Relaxed structures from a DFT study of Fe on B's site in BN (F-43m)

They can include metastable forms, forms that only their symmetry keeps from distorting, and reference structures, such as a clean host or a free molecule. Many lattices were held, and may come from another functional.

A supercell with the defect (31 B, 1 Fe and 32 N atoms, charge +1), relaxed in r2SCAN:
64
Lattice="0 7.2267 0 -7.2267 0 0 0 0 7.2267" pbc="T T T"
B -3.613 0 0
Fe 0 0 0
B -1.841 1.841 0.002
B -3.613 3.613 0
B 0 3.613 0
B -5.385 5.385 0.002
N -2.712 0.904 0.904
N -4.503 2.724 0.907
N -0.904 2.712 0.904
N -6.323 4.514 0.904
N -2.724 4.502 0.907
N -4.514 6.323 0.904
N -6.222 1.004 1.005
N -1.005 6.222 1.005
B -1.841 0.001 1.842
B -3.61 1.812 1.812
B -0.001 1.841 1.842
B -5.415 3.617 1.812
B -1.812 3.609 1.812
B -7.225 5.385 1.842
B -3.617 5.415 1.812
B -5.385 7.225 1.842
N -4.503 0.906 2.724
N -0.904 0.904 2.712
N -6.32 2.724 2.724
N -2.71 2.71 2.711
N -4.516 4.516 2.711
N -0.906 4.502 2.724
N -6.323 6.323 2.712
N -2.724 6.32 2.724
B -3.613 0 3.614
B 0 0 3.614
B -5.415 1.812 3.617
B -1.812 1.812 3.61
B -3.613 3.613 3.614
B 0 3.613 3.614
B -5.415 5.415 3.61
B -1.812 5.415 3.617
N -6.323 0.904 4.515
N -2.724 0.906 4.503
N -4.516 2.71 4.516
N -0.906 2.724 4.503
N -6.32 4.502 4.503
N -2.71 4.516 4.516
N -4.503 6.32 4.503
N -0.904 6.323 4.515
B -5.385 0.001 5.386
B -7.225 1.841 5.386
B -3.617 1.812 5.415
B -5.415 3.609 5.415
B -1.812 3.617 5.415
B -3.61 5.415 5.415
B -0.001 5.385 5.386
B -1.841 7.225 5.386
N -1.005 1.004 6.222
N -6.222 6.222 6.222
N -4.514 0.904 6.323
N -6.323 2.712 6.323
N -2.724 2.724 6.321
N -4.503 4.502 6.321
N -0.904 4.514 6.323
N -2.712 6.323 6.323
B -5.385 1.841 7.225
B -1.841 5.385 7.225

A supercell with the defect (107 B, 1 Fe and 108 N atoms, charge +1), relaxed in r2SCAN:
216
Lattice="0 10.84 0 -10.84 0 0 0 0 10.84" pbc="T T T"
B -7.219 0 0
B -3.621 0 0
B -5.42 1.81 0
B -1.846 1.846 0.002
B -7.214 3.626 -0.001
B -3.626 3.626 0.001
B 0 3.621 0
B -9.03 5.42 0
B -5.42 5.42 0.001
B -1.81 5.42 0
B -7.214 7.214 0.001
B -3.626 7.215 -0.001
B 0 7.219 0
B -8.994 8.994 0.002
B -5.42 9.03 0
N -6.322 0.904 0.904
N -2.715 0.904 0.904
N -8.11 2.73 0.907
N -4.519 2.713 0.905
N -0.904 2.714 0.904
N -9.936 4.518 0.904
N -6.319 4.521 0.904
N -2.713 4.519 0.905
N -8.127 6.321 0.905
N -4.521 6.319 0.904
N -0.904 6.322 0.904
N -9.936 8.125 0.904
N -6.321 8.127 0.905
N -2.73 8.11 0.907
N -8.126 9.936 0.904
N -4.518 9.936 0.904
N -9.833 1.007 1.008
N -1.006 9.834 1.006
B -5.42 0 1.81
B -1.846 0.002 1.846
B -7.213 1.813 1.813
B -3.621 1.812 1.812
B -0.002 1.846 1.846
B -9.027 3.627 1.813
B -5.419 3.617 1.809
B -1.812 3.621 1.812
B -7.223 5.421 1.809
B -3.617 5.419 1.809
B 0 5.42 1.81
B -9.028 7.219 1.812
B -5.421 7.223 1.809
B -1.813 7.213 1.813
B -10.838 8.994 1.846
B -7.219 9.028 1.812
B -3.627 9.027 1.813
B -8.994 10.838 1.846
N -8.11 0.907 2.73
N -4.519 0.904 2.713
N -0.904 0.904 2.715
N -9.933 2.73 2.73
N -6.32 2.713 2.713
N -2.712 2.712 2.712
N -8.127 4.52 2.713
N -4.517 4.517 2.712
N -0.905 4.519 2.713
N -9.936 6.321 2.713
N -6.323 6.323 2.712
N -2.713 6.32 2.713
N -8.129 8.128 2.712
N -4.52 8.127 2.713
N -0.907 8.11 2.73
N -9.936 9.936 2.715
N -6.321 9.935 2.713
N -2.73 9.933 2.73
B -3.626 0.001 3.626
B 0 0 3.621
B -9.027 1.813 3.627
B -5.419 1.809 3.617
B -1.812 1.812 3.621
B -7.224 3.616 3.616
B -3.616 3.616 3.616
B -0.001 3.626 3.626
B -9.031 5.421 3.617
B -5.42 5.42 3.615
B -1.809 5.419 3.617
B -7.224 7.224 3.616
B -3.616 7.224 3.616
B 0.001 7.215 3.626
B -9.028 9.028 3.621
B -5.421 9.031 3.617
B -1.813 9.027 3.627
B -7.214 10.839 3.626
N -9.936 0.904 4.518
N -6.319 0.904 4.521
N -2.713 0.904 4.519
N -8.127 2.713 4.52
N -4.517 2.712 4.517
N -0.905 2.713 4.519
N -9.936 4.521 4.521
N -6.323 4.517 4.517
N -2.712 4.517 4.517
N -8.128 6.323 4.517
N -4.517 6.323 4.517
N -0.904 6.319 4.521
N -9.936 8.127 4.519
N -6.323 8.128 4.517
N -2.713 8.127 4.52
N -8.127 9.935 4.519
N -4.521 9.936 4.521
N -0.904 9.936 4.518
B -9.03 0 5.42
B -5.42 -0.001 5.42
B -1.81 0 5.42
B -7.223 1.81 5.421
B -3.617 1.809 5.419
B 0 1.81 5.42
B -9.031 3.617 5.421
B -5.42 3.615 5.42
B -1.809 3.617 5.419
B -7.225 5.42 5.42
B -3.615 5.42 5.42
B -0.001 5.42 5.42
B -9.031 7.223 5.419
B -5.42 7.225 5.42
B -1.809 7.223 5.421
B -7.223 9.031 5.419
B -3.617 9.031 5.421
B 0 9.03 5.42
N -8.127 0.904 6.321
N -4.521 0.904 6.319
N -0.904 0.904 6.322
N -9.936 2.713 6.321
N -6.323 2.712 6.323
N -2.713 2.713 6.32
N -8.128 4.517 6.323
N -4.517 4.517 6.323
N -0.904 4.521 6.319
N -9.936 6.319 6.319
N -6.323 6.323 6.323
N -2.712 6.323 6.323
N -8.127 8.127 6.32
N -4.517 8.128 6.323
N -0.905 8.127 6.321
N -9.936 9.936 6.322
N -6.319 9.936 6.319
N -2.713 9.935 6.321
B -7.214 0.001 7.214
B 0 0 7.219
B -9.028 1.812 7.219
B -5.421 1.81 7.223
B -1.813 1.813 7.213
B -7.224 3.616 7.224
B -3.616 3.616 7.224
B 0.001 3.626 7.214
B -9.031 5.419 7.223
B -5.42 5.42 7.225
B -1.809 5.421 7.223
B -7.224 7.224 7.224
B -3.616 7.224 7.224
B -0.001 7.214 7.214
B -9.027 9.027 7.213
B -5.419 9.031 7.223
B -1.812 9.028 7.219
B -3.626 10.839 7.214
N -9.936 0.904 8.126
N -6.321 0.904 8.127
N -2.73 0.907 8.11
N -8.129 2.712 8.129
N -4.52 2.713 8.127
N -0.907 2.73 8.11
N -9.936 4.519 8.127
N -6.323 4.517 8.128
N -2.713 4.52 8.127
N -8.127 6.32 8.127
N -4.517 6.323 8.128
N -0.905 6.321 8.127
N -9.933 8.11 8.11
N -6.32 8.127 8.127
N -2.712 8.128 8.129
N -8.11 9.933 8.11
N -4.519 9.935 8.127
N -0.904 9.936 8.126
B -8.993 0.001 8.993
B -5.42 0 9.03
B -10.839 1.847 8.993
B -7.219 1.812 9.028
B -3.627 1.813 9.027
B -9.028 3.621 9.028
B -5.421 3.617 9.031
B -1.813 3.627 9.027
B -7.223 5.419 9.031
B -3.617 5.421 9.031
B 0 5.42 9.03
B -9.027 7.213 9.027
B -5.419 7.223 9.031
B -1.812 7.219 9.028
B -7.213 9.027 9.027
B -3.621 9.028 9.028
B -0.002 8.994 8.994
B -1.846 10.838 8.994
N -1.008 1.007 9.833
N -9.833 9.832 9.833
N -8.126 0.904 9.936
N -4.518 0.904 9.936
N -9.936 2.714 9.936
N -6.321 2.713 9.936
N -2.73 2.73 9.933
N -8.127 4.519 9.936
N -4.521 4.521 9.936
N -0.904 4.518 9.936
N -9.936 6.322 9.936
N -6.319 6.319 9.936
N -2.713 6.321 9.936
N -8.11 8.11 9.933
N -4.519 8.127 9.936
N -0.904 8.125 9.936
N -6.322 9.936 9.936
N -2.715 9.936 9.936
Fe -10.838 0.002 10.838
B -8.993 1.847 10.839
B -1.846 8.994 10.838

A supercell with the defect (31 B, 1 Fe and 32 N atoms, charge +1), relaxed in HSE06 with r2SCAN's correction to the forces for the k-mesh:
64
Lattice="0 7.1949 0 -7.1949 0 0 0 0 7.1949" pbc="T T T"
Fe 0 0 0
B -1.833 1.835 0.001
B -5.36 5.362 0.001
N -2.701 0.899 0.901
N -4.484 2.711 0.903
N -0.901 2.699 0.901
N -6.296 4.494 0.901
N -2.713 4.482 0.903
N -4.495 6.294 0.901
N -6.197 0.998 0.999
N -1 6.194 1
B -1.833 0.002 1.833
B -3.593 1.805 1.803
B -0.001 1.835 1.833
B -5.39 3.602 1.803
B -1.803 3.595 1.803
B -7.193 5.362 1.833
B -3.6 5.392 1.803
B -5.36 7.194 1.833
N -4.484 0.901 2.713
N -0.901 0.899 2.701
N -6.294 2.711 2.713
N -2.7 2.697 2.7
N -4.497 4.495 2.7
N -0.903 4.482 2.713
N -6.296 6.294 2.701
N -2.713 6.292 2.713
B -7.194 0.001 3.596
B -3.597 0.001 3.597
B -5.39 1.805 3.6
B -1.803 1.805 3.593
B -7.193 3.598 3.597
B -3.596 3.598 3.596
B -5.39 5.392 3.593
B -1.803 5.392 3.6
N -6.296 0.899 4.495
N -2.713 0.901 4.484
N -4.497 2.698 4.497
N -0.903 2.711 4.484
N -6.294 4.482 4.484
N -2.7 4.495 4.497
N -4.484 6.292 4.484
N -0.901 6.294 4.495
B -5.36 0.003 5.36
B -7.192 1.835 5.36
B -3.6 1.805 5.39
B -5.39 3.595 5.39
B -1.803 3.602 5.39
B -3.593 5.392 5.39
B -0.001 5.362 5.36
B -1.833 7.194 5.36
N -0.999 0.998 6.197
N -6.197 6.196 6.197
N -4.495 0.899 6.296
N -6.296 2.7 6.296
N -2.713 2.711 6.294
N -4.484 4.482 6.294
N -0.901 4.494 6.296
N -2.701 6.294 6.296
B -3.596 0.001 7.194
B -5.36 1.835 7.192
B -7.194 3.598 7.194
B -3.597 3.598 7.193
B -1.833 5.362 7.192

A supercell with the defect (31 B, 1 Fe and 32 N atoms, charge +1), relaxed in PBEsol with r2SCAN's correction to the forces for the k-mesh:
64
Lattice="0 7.2134 0 -7.2134 0 0 0 0 7.2134" pbc="T T T"
Fe 0 0 0
B -1.836 1.838 0.002
B -3.606 3.608 -0.001
B -5.375 5.378 0.002
N -2.709 0.901 0.903
N -4.495 2.718 0.906
N -0.903 2.707 0.903
N -6.312 4.505 0.903
N -2.72 4.493 0.906
N -4.507 6.31 0.903
N -6.211 1.002 1.004
N -1.005 6.209 1.005
B -1.836 0.004 1.836
B -3.602 1.809 1.807
B -0.002 1.838 1.836
B -5.404 3.611 1.807
B -1.807 3.604 1.807
B -7.209 5.377 1.836
B -3.609 5.406 1.807
B -5.375 7.211 1.836
N -4.495 0.904 2.72
N -0.903 0.901 2.709
N -6.309 2.718 2.72
N -2.706 2.705 2.706
N -4.509 4.507 2.706
N -0.906 4.493 2.72
N -6.312 6.31 2.709
N -2.72 6.307 2.72
B -7.212 0.001 3.606
B -3.606 0.001 3.606
B -5.404 1.809 3.609
B -1.807 1.809 3.602
B -3.606 3.608 3.606
B 0.001 3.608 3.606
B -5.404 5.406 3.602
B -1.807 5.406 3.609
N -6.312 0.901 4.507
N -2.72 0.904 4.495
N -4.509 2.705 4.509
N -0.906 2.718 4.495
N -6.309 4.493 4.495
N -2.706 4.507 4.509
N -4.495 6.307 4.495
N -0.903 6.31 4.507
B -5.375 0.004 5.375
B -7.209 1.838 5.375
B -3.609 1.809 5.404
B -5.404 3.604 5.404
B -1.807 3.611 5.404
B -3.602 5.406 5.404
B -0.002 5.378 5.375
B -1.836 7.211 5.375
N -1.004 1.002 6.211
N -6.211 6.209 6.211
N -4.507 0.901 6.312
N -6.312 2.707 6.312
N -2.72 2.718 6.309
N -4.495 4.493 6.309
N -0.903 4.505 6.312
N -2.709 6.31 6.312
B -3.606 0.001 7.212
B -5.375 1.838 7.209
B -7.212 3.608 7.212
B -1.836 5.377 7.209
